Relaxed structures from a DFT study of interstitial Ta in MoSi2 (P6222)

They can include metastable forms and reference structures, such as a clean host or a free molecule. Learned potentials proposed many of the starting structures, and made any amorphous part.

A periodic cell (Mo24Si48Ta, charge +1, atomic moments summing to 1.6 μB), relaxed in r2SCAN:
73
Lattice="0 -7.9397 -6.5772 0 -7.9397 6.5772 -9.1679 0 -6.5772" pbc="T T T"
Si -8.024 -8.61 -10.957
Mo -8.051 -9.971 -8.784
Si -5.701 -8.613 -8.777
Si -8.065 -7.326 -8.773
Mo -5.743 -5.962 -8.779
Si -8.002 -4.623 -8.757
Si -6.876 -10.65 -6.611
Si -4.59 -9.253 -6.616
Mo -6.872 -7.976 -6.621
Mo -2.336 -7.907 -6.569
Si -9.158 -6.68 -6.592
Si -4.604 -6.668 -6.601
Si -6.881 -5.263 -6.604
Mo -4.596 -3.976 -6.572
Mo -9.163 -3.937 -6.581
Si -6.854 -13.201 -6.54
Si -6.845 -2.676 -6.549
Si -9.139 -1.314 -6.526
Si -8.048 -8.754 -4.574
Si -3.434 -11.243 -4.452
Mo -7.987 -5.945 -4.495
Si -5.683 -15.248 -4.355
Si -5.739 -12.579 -4.389
Si -7.973 -11.279 -4.366
Mo -5.725 -9.947 -4.426
Mo -1.157 -9.935 -4.398
Si -3.493 -8.618 -4.408
Si -5.676 -7.307 -4.449
Mo -3.4 -5.961 -4.375
Si -5.729 -4.633 -4.384
Si -7.98 -3.345 -4.39
Si -3.438 -3.326 -4.371
Mo -8.056 -13.891 -4.342
Mo -5.683 -2.052 -4.313
Si -1.177 -4.465 -4.169
Si -1.242 -7.503 -4.072
Si -7.564 -7.548 -2.739
Mo -1.305 -13.805 -2.37
Si -3.535 -12.515 -2.352
Si -3.48 -15.213 -2.237
Si -5.786 -11.275 -2.202
Si -1.196 -11.286 -2.237
Mo -7.984 -9.929 -2.209
Mo -3.438 -9.948 -2.213
Si -3.45 -7.298 -2.18
Mo -5.721 -6.002 -2.216
Si -8.057 -4.682 -2.22
Si -3.409 -4.617 -2.187
Si -5.779 -3.37 -2.191
Mo -3.41 -1.977 -2.188
Si -5.591 -8.698 -2.098
Si -1.14 -8.716 -2.08
Mo -1.153 -5.962 -2.134
Si -1.156 -3.224 -2.106
Ta -8.66 -6.869 -0.85
Si -2.549 -13.132 -0.295
Si -2.278 -10.614 0.009
Si -0.022 -9.3 -0.032
Mo -2.275 -7.979 0.017
Si -4.561 -6.703 0.006
Si -2.311 -5.258 -0.02
Mo -4.599 -3.979 -0.025
Si -2.29 -2.641 -0.008
Mo -0.021 -11.904 0.056
Si -4.521 -9.31 0.062
Mo -6.67 -8.106 0.131
Si -0.899 -14.058 0.848
Mo -3.482 -5.945 2.121
Si -1.19 -4.599 2.114
Mo -1.141 -9.913 2.204
Si -3.441 -8.599 2.206
Si -1.13 -7.282 2.165
Si -1.097 -8.51 4.38

A periodic cell (Mo24Si48Ta, atomic moments summing to 0.8 μB), relaxed in r2SCAN:
73
Lattice="0 -7.9397 -6.5772 0 -7.9397 6.5772 -9.1679 0 -6.5772" pbc="T T T"
Si -8.039 -8.642 -10.948
Mo -7.995 -9.979 -8.804
Si -5.724 -8.636 -8.8
Si -8.062 -7.324 -8.782
Mo -5.614 -6.048 -8.81
Si -7.452 -4.577 -8.408
Mo -9.138 -11.927 -6.694
Si -6.814 -10.646 -6.661
Si -6.839 -13.224 -6.637
Si -9.161 -9.298 -6.606
Si -4.595 -9.27 -6.609
Mo -6.864 -7.985 -6.576
Mo -2.28 -7.99 -6.597
Si -9.148 -6.705 -6.589
Si -4.555 -6.728 -6.598
Mo -9.154 -4.013 -6.604
Mo -4.549 -4.02 -6.59
Si -6.809 -2.705 -6.579
Si -9.167 -1.315 -6.569
Si -6.756 -5.441 -6.427
Si -1.444 -4.661 -4.847
Si -7.906 -11.144 -4.558
Ta -7.95 -13.951 -4.467
Si -5.63 -15.304 -4.42
Si -5.706 -12.609 -4.437
Si -3.426 -11.328 -4.398
Mo -5.691 -9.953 -4.436
Mo -1.137 -9.991 -4.416
Si -8.032 -8.621 -4.386
Si -3.429 -8.636 -4.404
Si -5.69 -7.357 -4.388
Si -1.122 -7.316 -4.371
Mo -8.013 -6.007 -4.394
Mo -3.462 -6.021 -4.417
Si -5.709 -4.653 -4.363
Si -7.988 -3.365 -4.426
Si -3.454 -3.349 -4.376
Mo -5.718 -2.044 -4.409
Mo -0.095 -4.384 -3.076
Mo -1.13 -13.948 -2.254
Si -3.402 -12.614 -2.266
Si -3.434 -15.289 -2.238
Si -1.161 -11.312 -2.228
Si -5.601 -11.215 -2.243
Mo -3.42 -9.992 -2.237
Si -1.121 -8.694 -2.205
Si -5.71 -8.641 -2.195
Si -3.492 -7.381 -2.192
Si -8.002 -7.325 -2.184
Mo -5.717 -6.011 -2.221
Si -7.97 -4.656 -2.241
Si -3.361 -4.673 -2.219
Si -5.727 -3.362 -2.221
Mo -3.484 -1.992 -2.199
Mo -7.973 -9.927 -2.141
Mo -1.293 -6.21 -2.062
Si -1.302 -2.933 -1.923
Si -2.39 -13.36 -0.196
Si 0 -14.616 -0.033
Si -2.278 -10.656 -0.026
Si -4.566 -9.29 -0.016
Mo -2.303 -8.064 0.009
Mo -6.847 -7.976 0.009
Si -4.556 -6.692 -0.028
Si -2.311 -5.31 -0.023
Mo -4.564 -4.013 -0.034
Si -2.367 -2.694 0.1
Si -1.121 -7.348 2.13
Mo -3.405 -6.004 2.144
Mo -1.133 -9.964 2.166
Si -3.437 -8.656 2.164
Si -1.14 -4.667 2.153
Si -1.072 -8.522 4.336

A periodic cell (Mo24Si48Ta, charge -1), relaxed in r2SCAN:
73
Lattice="0 -7.9397 -6.5772 0 -7.9397 6.5772 -9.1679 0 -6.5772" pbc="T T T"
Si -8.045 -8.616 -10.993
Mo -8.045 -9.957 -8.83
Si -5.755 -8.614 -8.818
Si -8.055 -7.325 -8.788
Mo -5.761 -5.944 -8.84
Si -8.026 -4.663 -8.764
Si -4.162 -6.229 -7.043
Ta -4.542 -9.64 -6.764
Mo -2.196 -7.923 -6.687
Si -9.144 -14.602 -6.603
Si -6.923 -13.256 -6.579
Mo -9.159 -11.918 -6.594
Si -6.915 -10.647 -6.583
Mo -6.995 -7.989 -6.579
Si -6.866 -5.324 -6.589
Si -6.889 -2.708 -6.599
Si -9.166 -1.301 -6.612
Si -4.769 -7.623 -5.592
Si -3.464 -11.255 -4.454
Si -3.399 -3.383 -4.466
Si -5.71 -15.273 -4.403
Mo -8.055 -13.932 -4.405
Si -5.796 -12.614 -4.378
Si -8.01 -11.304 -4.38
Mo -1.126 -9.944 -4.423
Si -8.15 -8.7 -4.419
Si -3.278 -8.713 -4.362
Si -1.115 -7.298 -4.407
Mo -8.072 -5.949 -4.403
Mo -3.37 -5.946 -4.383
Si -5.731 -4.667 -4.417
Si -1.143 -4.64 -4.376
Si -7.978 -3.355 -4.408
Mo -5.732 -2.016 -4.433
Mo -5.822 -9.988 -4.287
Si -6.211 -7.401 -4.035
Mo -3.378 -1.989 -2.419
Si -3.432 -15.342 -2.325
Si -3.37 -12.525 -2.289
Mo -1.095 -13.884 -2.237
Si -5.828 -11.299 -2.21
Si -1.142 -11.277 -2.237
Mo -8.08 -9.957 -2.179
Mo -3.416 -9.937 -2.231
Si -1.115 -8.605 -2.225
Si -8.074 -7.308 -2.178
Si -3.469 -7.297 -2.237
Mo -5.761 -5.952 -2.176
Mo -1.14 -5.978 -2.21
Si -7.994 -4.618 -2.207
Si -3.427 -4.641 -2.204
Si -5.682 -3.3 -2.19
Si -1.167 -3.344 -2.234
Si -5.68 -8.661 -2.123
Mo -4.603 -11.854 -0.076
Si -2.276 -10.618 -0.051
Si -0.018 -9.262 -0.06
Si -2.219 -2.71 -0.07
Si -2.121 -13.191 -0.006
Si -4.58 -9.262 -0.018
Mo -6.866 -7.976 -0.013
Mo -2.301 -7.971 -0.049
Si -4.583 -6.724 -0.003
Si -0.021 -6.666 -0.035
Si -2.325 -5.317 -0.03
Mo -0.015 -4.008 -0.003
Mo -4.66 -4.216 0.098
Mo -1.129 -9.954 2.131
Si -3.448 -8.594 2.097
Si -1.156 -7.301 2.155
Mo -3.403 -6.021 2.196
Si -1.193 -4.63 2.163
Si -1.086 -8.605 4.323

A periodic cell (Mo24Si48Ta, charge -1), relaxed in r2SCAN:
73
Lattice="0 -7.9397 -6.5772 0 -7.9397 6.5772 -9.1679 0 -6.5772" pbc="T T T"
Si -8.072 -8.579 -10.985
Mo -8.081 -9.903 -8.802
Si -5.7 -8.538 -8.813
Si -8.101 -7.264 -8.83
Mo -5.7 -5.888 -8.838
Si -7.975 -4.579 -8.834
Si -6.949 -10.691 -6.728
Si -4.614 -9.199 -6.683
Mo -6.933 -7.855 -6.734
Si -4.525 -6.551 -6.688
Si -6.884 -5.248 -6.674
Si -6.937 -13.263 -6.644
Si -9.149 -9.187 -6.571
Mo -2.312 -7.931 -6.591
Si -9.165 -6.602 -6.628
Mo -4.598 -3.942 -6.509
Si -7.064 -2.793 -6.304
Mo -5.824 -10.089 -4.769
Si -5.802 -6.941 -4.776
Si -5.788 -12.65 -4.605
Si -8.016 -11.277 -4.462
Si -5.693 -15.218 -4.399
Mo -8.042 -13.912 -4.42
Si -3.516 -11.234 -4.4
Mo -1.206 -9.917 -4.427
Si -3.524 -8.689 -4.421
Si -7.866 -8.56 -4.422
Si -1.194 -7.308 -4.38
Mo -3.483 -5.954 -4.391
Mo -8.051 -5.907 -4.44
Si -1.172 -4.623 -4.39
Si -5.786 -4.515 -4.367
Si -3.398 -3.306 -4.38
Mo -5.736 -1.936 -4.35
Si -8.143 -3.341 -4.279
Ta -5.555 -8.211 -2.875
Si -5.488 -11.364 -2.711
Si -3.442 -15.186 -2.197
Mo -1.123 -13.913 -2.209
Si -3.36 -12.553 -2.166
Si -1.175 -11.253 -2.192
Mo -8.016 -9.908 -2.212
Si -1.153 -8.618 -2.169
Si -8.024 -7.269 -2.19
Mo -1.163 -5.955 -2.228
Mo -5.788 -5.762 -2.188
Si -8.03 -4.614 -2.187
Si -3.415 -4.6 -2.214
Si -5.758 -3.26 -2.222
Si -1.168 -3.31 -2.222
Mo -3.421 -1.957 -2.21
Si -3.355 -7.299 -2.127
Mo -3.32 -10.004 -1.975
Si -5.717 -9.847 -1.184
Si -4.583 -6.614 -0.061
Mo -4.572 -4.022 -0.08
Si -0.009 -14.605 -0.005
Si -2.296 -13.228 0.024
Mo -0.031 -11.953 -0.017
Si -2.211 -10.658 0.045
Mo -6.853 -7.973 0.032
Si -2.32 -5.271 -0.02
Mo -0.024 -3.968 -0.03
Si -2.316 -2.697 -0.029
Si -0.05 -1.305 -0.021
Mo -2.242 -7.852 0.073
Si -4.314 -9.114 0.306
Mo -1.12 -9.928 2.173
Si -1.045 -7.273 2.186
Mo -3.437 -5.926 2.188
Si -1.22 -4.61 2.172
Si -3.335 -8.505 2.323
Si -1.091 -8.586 4.362

A periodic cell (Mo24Si48Ta, charge +1), relaxed in r2SCAN:
73
Lattice="0 -7.9397 -6.5772 0 -7.9397 6.5772 -9.1679 0 -6.5772" pbc="T T T"
Si -8.039 -8.639 -10.95
Mo -7.994 -9.981 -8.803
Si -5.721 -8.636 -8.79
Si -8.065 -7.308 -8.792
Mo -5.628 -6.032 -8.806
Si -7.503 -4.56 -8.433
Si -6.821 -13.208 -6.652
Mo -9.125 -11.922 -6.666
Si -6.805 -10.627 -6.659
Si -9.154 -14.629 -6.61
Si -9.156 -9.306 -6.605
Si -4.585 -9.262 -6.597
Mo -6.861 -7.981 -6.579
Mo -2.27 -7.979 -6.589
Si -9.143 -6.72 -6.569
Si -4.569 -6.723 -6.589
Mo -9.147 -4.003 -6.597
Mo -4.557 -4.02 -6.591
Si -6.821 -2.707 -6.577
Si -9.156 -1.334 -6.58
Si -6.775 -5.427 -6.443
Si -7.866 -11.163 -4.55
Ta -7.878 -13.972 -4.505
Si -5.626 -15.318 -4.413
Si -5.671 -12.603 -4.443
Si -3.406 -11.308 -4.404
Mo -1.134 -9.977 -4.406
Mo -5.687 -9.949 -4.421
Si -8.03 -8.619 -4.392
Si -3.414 -8.625 -4.396
Si -5.693 -7.351 -4.385
Si -1.098 -7.238 -4.356
Mo -8.012 -6.013 -4.391
Mo -3.467 -6.007 -4.398
Si -5.727 -4.663 -4.365
Si -7.993 -3.363 -4.418
Mo -5.716 -2.045 -4.4
Si -3.526 -3.322 -4.348
Mo -0.119 -4.504 -3.207
Mo -1.122 -13.952 -2.253
Si -3.399 -12.602 -2.271
Si -3.438 -15.287 -2.231
Si -1.144 -11.31 -2.222
Si -5.601 -11.233 -2.246
Mo -7.997 -9.968 -2.206
Mo -3.416 -9.988 -2.238
Si -5.697 -8.65 -2.199
Si -1.11 -8.676 -2.212
Si -3.493 -7.378 -2.184
Si -8.006 -7.336 -2.186
Mo -5.716 -6.011 -2.211
Si -7.971 -4.659 -2.235
Si -3.388 -4.68 -2.195
Si -5.73 -3.363 -2.212
Mo -3.469 -1.991 -2.184
Mo -1.303 -6.188 -1.998
Si -1.307 -3.049 -1.966
Si -2.411 -13.398 -0.222
Si -2.276 -10.638 -0.05
Si -4.566 -9.301 -0.011
Mo -2.299 -8.077 0.023
Mo -6.836 -8.022 -0.009
Si -4.55 -6.705 -0.019
Si -2.316 -5.281 0.015
Mo -4.552 -3.991 -0.027
Si -2.34 -2.676 0.086
Si -1.577 -12.458 1.653
Si -1.117 -7.348 2.149
Mo -1.121 -9.965 2.198
Si -3.431 -8.657 2.177
Mo -3.402 -6.004 2.153
Si -1.133 -4.661 2.164
Si -1.091 -8.563 4.355

A periodic cell (Mo24Si48Ta, charge +1, atomic moments summing to 1.7 μB), relaxed in r2SCAN:
73
Lattice="0 -7.9397 -6.5772 0 -7.9397 6.5772 -9.1679 0 -6.5772" pbc="T T T"
Si -8.041 -8.662 -10.947
Mo -7.997 -9.999 -8.783
Si -5.71 -8.644 -8.787
Si -8.043 -7.356 -8.78
Mo -5.623 -6.042 -8.796
Si -7.555 -4.638 -8.486
Si -6.793 -10.64 -6.661
Si -9.153 -14.624 -6.597
Si -6.815 -13.224 -6.627
Mo -9.122 -11.933 -6.611
Si -9.152 -9.283 -6.601
Si -4.578 -9.264 -6.594
Mo -6.859 -7.987 -6.574
Mo -2.268 -7.986 -6.593
Si -9.144 -6.705 -6.589
Si -4.574 -6.73 -6.586
Mo -9.138 -4.007 -6.597
Mo -4.56 -4.022 -6.586
Si -6.823 -2.718 -6.591
Si -9.153 -1.331 -6.581
Si -6.776 -5.412 -6.461
Si -7.835 -11.106 -4.558
Ta -7.88 -14 -4.463
Si -5.617 -15.317 -4.411
Si -5.669 -12.615 -4.431
Si -3.406 -11.313 -4.396
Mo -5.672 -9.952 -4.42
Mo -1.13 -9.988 -4.407
Si -8.043 -8.605 -4.381
Si -3.412 -8.63 -4.387
Si -5.693 -7.354 -4.378
Si -1.103 -7.271 -4.369
Mo -8.004 -6.011 -4.396
Mo -3.479 -6.024 -4.402
Si -5.731 -4.67 -4.367
Si -7.985 -3.37 -4.413
Mo -5.718 -2.041 -4.403
Si -3.532 -3.308 -4.347
Mo -0.144 -4.392 -3.279
Si -3.409 -12.604 -2.266
Si -3.435 -15.293 -2.233
Mo -1.114 -13.944 -2.242
Si -1.15 -11.309 -2.203
Si -5.633 -11.248 -2.222
Mo -7.968 -9.953 -2.167
Mo -3.419 -9.993 -2.228
Si -5.702 -8.651 -2.191
Si -1.107 -8.678 -2.212
Si -3.486 -7.367 -2.183
Si -8 -7.337 -2.175
Mo -5.72 -6.014 -2.207
Si -7.977 -4.669 -2.217
Si -3.37 -4.675 -2.207
Si -5.723 -3.372 -2.212
Mo -3.47 -1.995 -2.181
Mo -1.256 -6.168 -2.057
Si -1.28 -2.991 -1.945
Si -2.424 -13.416 -0.233
Si -2.297 -10.627 -0.04
Si -4.568 -9.286 -0.014
Mo -6.84 -7.997 0.012
Mo -2.3 -8.046 -0.002
Si -4.549 -6.695 -0.021
Si -2.303 -5.306 -0.013
Mo -4.548 -4.005 -0.022
Si -2.343 -2.693 0.091
Si -1.636 -12.478 1.632
Mo -1.165 -9.927 2.142
Si -1.123 -7.338 2.139
Si -3.423 -8.649 2.166
Mo -3.396 -6.004 2.157
Si -1.135 -4.662 2.162
Si -1.077 -8.549 4.34

A periodic cell (Mo24Si48Ta, charge -1), relaxed in r2SCAN:
73
Lattice="0 -7.9397 -6.5772 0 -7.9397 6.5772 -9.1679 0 -6.5772" pbc="T T T"
Si -8.037 -8.64 -10.949
Mo -7.994 -9.979 -8.803
Si -5.722 -8.636 -8.8
Si -8.06 -7.329 -8.779
Mo -5.609 -6.052 -8.802
Si -7.461 -4.588 -8.407
Mo -9.137 -11.927 -6.697
Si -6.816 -10.652 -6.661
Si -9.163 -14.611 -6.609
Si -6.841 -13.228 -6.635
Si -9.163 -9.293 -6.608
Si -4.593 -9.273 -6.61
Mo -6.865 -7.987 -6.573
Mo -2.279 -7.993 -6.598
Si -9.148 -6.7 -6.59
Si -4.552 -6.731 -6.596
Mo -9.157 -4.013 -6.597
Mo -4.547 -4.019 -6.587
Si -6.804 -2.703 -6.579
Si -6.754 -5.444 -6.427
Si -1.435 -4.672 -4.844
Si -7.901 -11.136 -4.551
Ta -7.954 -13.951 -4.456
Mo -5.682 -9.954 -4.452
Si -5.646 -15.297 -4.422
Si -5.706 -12.608 -4.435
Si -3.428 -11.33 -4.397
Mo -1.137 -9.994 -4.416
Si -8.036 -8.629 -4.379
Si -3.425 -8.636 -4.402
Si -5.688 -7.362 -4.385
Si -1.118 -7.314 -4.375
Mo -8.009 -6.007 -4.391
Mo -3.459 -6.026 -4.42
Si -5.706 -4.653 -4.365
Si -7.982 -3.37 -4.426
Si -3.444 -3.352 -4.381
Mo -5.72 -2.042 -4.409
Mo -0.098 -4.348 -3.073
Mo -1.133 -13.952 -2.252
Si -3.406 -12.619 -2.263
Si -3.431 -15.29 -2.241
Si -1.167 -11.312 -2.225
Si -5.606 -11.218 -2.243
Mo -3.426 -9.994 -2.231
Si -1.123 -8.689 -2.205
Si -5.723 -8.647 -2.203
Si -3.49 -7.38 -2.193
Si -8.001 -7.332 -2.179
Mo -5.717 -6.011 -2.225
Si -7.971 -4.658 -2.24
Si -3.352 -4.674 -2.229
Si -5.727 -3.364 -2.222
Mo -3.488 -1.991 -2.199
Mo -7.958 -9.926 -2.096
Mo -1.283 -6.208 -2.072
Si -1.301 -2.916 -1.918
Si -2.389 -13.361 -0.192
Si -2.283 -10.651 -0.022
Si -4.57 -9.286 -0.021
Mo -6.846 -7.962 0.012
Mo -2.306 -8.049 -0.003
Si -4.559 -6.692 -0.03
Si -2.311 -5.315 -0.03
Mo -4.562 -4.022 -0.041
Si 0.001 -1.315 0.015
Si -2.368 -2.697 0.103
Mo -1.153 -9.966 2.134
Si -1.124 -7.353 2.126
Mo -3.407 -6.001 2.142
Si -3.443 -8.651 2.157
Si -1.144 -4.669 2.154
Si -1.065 -8.522 4.331

A periodic cell (Mo24Si48Ta, charge +2, atomic moments summing to 0.8 μB), relaxed in r2SCAN:
73
Lattice="0 -7.9397 -6.5772 0 -7.9397 6.5772 -9.1679 0 -6.5772" pbc="T T T"
Si -8.023 -8.611 -10.958
Mo -8.051 -9.972 -8.781
Si -5.702 -8.612 -8.776
Si -8.063 -7.326 -8.774
Mo -5.747 -5.959 -8.781
Si -8.003 -4.619 -8.758
Si -6.874 -10.648 -6.615
Si -4.593 -9.252 -6.616
Mo -6.868 -7.974 -6.618
Mo -2.339 -7.902 -6.569
Si -9.156 -6.681 -6.601
Si -4.605 -6.667 -6.6
Si -6.881 -5.26 -6.608
Mo -4.596 -3.976 -6.577
Mo -9.162 -3.929 -6.584
Si -6.83 -13.211 -6.54
Si -6.845 -2.682 -6.544
Si -9.143 -1.331 -6.506
Si -0.919 -6.118 -5.698
Si -8.046 -8.736 -4.566
Si -3.435 -11.242 -4.453
Mo -7.993 -5.943 -4.502
Si -5.682 -15.248 -4.355
Mo -8.053 -13.895 -4.352
Si -5.737 -12.577 -4.386
Si -7.973 -11.276 -4.365
Mo -5.728 -9.946 -4.421
Mo -1.159 -9.939 -4.393
Si -3.496 -8.619 -4.408
Si -5.674 -7.307 -4.449
Mo -3.4 -5.958 -4.377
Si -5.728 -4.632 -4.391
Si -7.984 -3.345 -4.384
Si -3.439 -3.327 -4.372
Mo -5.686 -2.048 -4.317
Si -1.175 -4.459 -4.164
Si -1.248 -7.516 -4.058
Si -7.569 -7.509 -2.718
Mo -1.295 -13.811 -2.37
Si -3.535 -12.513 -2.35
Si -3.487 -15.215 -2.237
Si -5.787 -11.272 -2.202
Si -1.193 -11.286 -2.243
Mo -7.985 -9.896 -2.203
Mo -3.436 -9.945 -2.212
Si -3.444 -7.298 -2.182
Mo -5.719 -5.997 -2.214
Si -8.053 -4.703 -2.218
Si -3.404 -4.614 -2.188
Si -5.782 -3.371 -2.193
Mo -3.404 -1.974 -2.192
Si -5.587 -8.684 -2.115
Si -1.137 -8.72 -2.072
Mo -1.151 -5.96 -2.135
Si -1.154 -3.224 -2.106
Ta -8.692 -6.905 -0.812
Si -2.544 -13.132 -0.296
Mo -0.027 -11.938 0.027
Si -2.278 -10.617 0.008
Si -0.013 -9.301 -0.031
Mo -2.276 -7.979 0.019
Si -4.551 -6.703 0.004
Si -2.308 -5.259 -0.021
Mo -4.598 -3.979 -0.027
Si -2.291 -2.638 -0.007
Si -4.519 -9.313 0.053
Mo -6.671 -8.101 0.116
Mo -3.472 -5.949 2.13
Si -1.189 -4.597 2.109
Mo -1.122 -9.923 2.192
Si -3.446 -8.597 2.201
Si -1.122 -7.281 2.152
Si -1.131 -8.514 4.365

A periodic cell (Mo54Si108Ta, atomic moments summing to 0.9 μB), relaxed in r2SCAN:
163
Lattice="0 0 13.1544 13.7519 0 0 6.876 11.9095 0" pbc="T T T"
Mo 2.323 0.005 0.039
Mo 6.861 0.002 0.026
Si 4.591 1.303 0.015
Si 13.803 1.306 0.015
Si 2.307 2.676 0.02
Si 6.845 2.692 0.021
Si 11.459 2.691 0.017
Mo 4.58 3.964 0.015
Mo 9.169 3.983 0.022
Mo 13.764 3.986 0.034
Si 6.876 5.27 0.019
Si 11.469 5.278 0.018
Si 16.041 5.277 0.024
Si 4.58 6.625 0.018
Si 9.174 6.631 0.016
Si 13.759 6.622 0.024
Mo 6.885 7.932 0.015
Mo 11.469 7.928 0.019
Si 9.216 9.213 0.017
Si 13.75 9.223 0.019
Si 18.327 9.219 0.015
Si 11.471 10.606 0.02
Si 16.008 10.612 0.02
Si 9.077 1.337 0.123
Mo 16.019 7.872 0.062
Si 6.992 10.501 0.15
Si 8.017 0.646 2.221
Si 12.63 0.649 2.183
Si 3.474 0.654 2.2
Mo 1.15 1.985 2.202
Mo 5.732 1.99 2.207
Mo 10.321 1.981 2.197
Si 3.423 3.327 2.207
Si 7.996 3.333 2.208
Si 12.592 3.324 2.2
Si 5.742 4.624 2.205
Si 10.339 4.619 2.204
Si 14.931 4.618 2.206
Mo 3.452 5.94 2.219
Mo 8.023 5.955 2.201
Mo 12.601 5.952 2.211
Si 5.714 7.284 2.209
Si 10.303 7.285 2.204
Si 14.87 7.277 2.209
Si 8.055 8.578 2.213
Si 12.628 8.578 2.204
Si 17.213 8.568 2.196
Mo 5.728 9.919 2.209
Mo 10.322 9.918 2.206
Mo 14.898 9.925 2.2
Si 8.03 11.275 2.233
Si 12.584 11.258 2.2
Si 17.178 11.258 2.187
Si 14.89 11.282 4.34
Si 1.148 0.652 4.371
Si 5.699 0.653 4.388
Si 10.299 0.653 4.394
Mo 3.45 1.995 4.38
Mo 8.027 1.991 4.378
Mo 12.616 1.994 4.375
Si 5.753 3.33 4.388
Si 10.339 3.327 4.386
Si 14.924 3.326 4.384
Si 3.425 4.62 4.394
Si 7.996 4.627 4.388
Si 12.591 4.616 4.387
Mo 14.898 5.949 4.391
Mo 5.731 5.95 4.389
Mo 10.319 5.955 4.383
Si 8.042 7.282 4.393
Si 12.623 7.283 4.391
Si 17.22 7.283 4.389
Si 5.72 8.582 4.407
Si 10.295 8.581 4.388
Si 14.869 8.574 4.375
Mo 8.025 9.925 4.388
Mo 12.606 9.917 4.382
Mo 17.202 9.917 4.37
Si 10.351 11.262 4.38
Si 19.506 11.264 4.389
Si 15.891 10.47 6.385
Mo 2.331 0.019 6.542
Mo 6.857 0.014 6.547
Si 13.821 1.342 6.501
Mo 9.161 3.996 6.548
Mo 11.477 0.053 6.566
Si 4.591 1.314 6.571
Si 9.135 1.332 6.564
Si 2.323 2.691 6.567
Si 6.871 2.684 6.572
Si 11.463 2.684 6.572
Mo 4.593 3.974 6.581
Mo 13.758 3.979 6.58
Si 6.886 5.288 6.577
Si 11.464 5.279 6.568
Si 16.049 5.272 6.579
Si 4.59 6.641 6.586
Si 9.166 6.635 6.573
Si 13.753 6.629 6.581
Mo 6.901 7.906 6.571
Mo 11.459 7.932 6.575
Mo 16.035 7.929 6.569
Si 9.179 9.236 6.571
Si 13.703 9.207 6.58
Si 18.338 9.239 6.589
Si 6.92 10.645 6.562
Si 11.461 10.617 6.566
Si 16.695 11.357 8.3
Si 12.797 0.863 8.61
Mo 1.206 2.015 8.747
Mo 10.246 2.04 8.723
Si 10.318 4.631 8.744
Ta 5.873 9.878 8.735
Si 8.093 11.258 8.741
Si 3.479 0.654 8.762
Si 7.906 0.714 8.818
Mo 5.722 1.998 8.774
Si 3.438 3.35 8.776
Si 8.005 3.341 8.762
Si 12.569 3.363 8.777
Si 5.757 4.634 8.77
Si 14.931 4.622 8.773
Mo 8.037 5.95 8.785
Mo 12.606 5.949 8.773
Mo 17.186 5.952 8.769
Si 5.717 7.274 8.799
Si 10.312 7.275 8.768
Si 14.873 7.283 8.777
Si 8.107 8.545 8.769
Si 12.606 8.568 8.783
Si 17.217 8.628 8.796
Mo 10.34 9.921 8.758
Mo 14.811 9.904 8.755
Si 12.575 11.25 8.764
Mo 18.227 11.572 9.925
Si 1.277 0.704 10.937
Si 10.344 3.418 10.944
Si 5.707 0.646 10.976
Mo 3.458 1.992 10.967
Mo 7.961 2.034 11.002
Mo 12.672 2.016 11.024
Si 5.733 3.347 10.97
Si 14.929 3.331 10.985
Si 3.418 4.625 10.979
Si 7.985 4.632 10.977
Si 12.611 4.617 10.985
Mo 5.731 5.937 10.988
Mo 14.892 5.94 10.964
Mo 10.324 5.956 10.976
Si 8.066 7.285 10.978
Si 12.627 7.27 10.98
Si 17.181 7.258 10.973
Si 14.842 8.549 10.992
Si 5.68 8.576 10.976
Si 10.34 8.572 10.964
Mo 8.149 9.899 10.984
Mo 12.604 9.915 10.978
Si 10.365 11.244 10.977
Si 14.909 11.252 10.975
Mo 17.033 9.766 11.101
Si 10.146 1.029 11.23
Si 19.98 11.316 11.293
Mo 11.465 0.013 13.133
